Relaxed structures: Na2SnPbI6

In Na2SnPbI6, every Na atom was replaced by Li, Ag or Tl. Each began in the structure of Na2SnPbI6, and the atoms and the lattice relaxed within its symmetry.

Na2SnPbI6 (P4/m), unstable to distortion according to a learned potential, relaxed in PBE (VASP):
{"group": "P4/m", "cell": {"a": 8.586, "c": 6.189}, "sites": [["I", "1a", 0, 0, 0], ["I", "1c", 0.5, 0.5, 0], ["I", "4k", 0.1602, 0.3346, 0.5], ["Na", "2e", 0, 0.5, 0], ["Pb", "1d", 0.5, 0.5, 0.5], ["Sn", "1b", 0, 0, 0.5]]}

Ag2SnPbI6 (P4/m), unstable to distortion according to a learned potential, relaxed in PBE (VASP):
{"group": "P4/m", "cell": {"a": 8.56, "c": 5.961}, "sites": [["Ag", "2e", 0, 0.5, 0], ["I", "1a", 0, 0, 0], ["I", "1c", 0.5, 0.5, 0], ["I", "4k", 0.1522, 0.3421, 0.5], ["Pb", "1d", 0.5, 0.5, 0.5], ["Sn", "1b", 0, 0, 0.5]]}
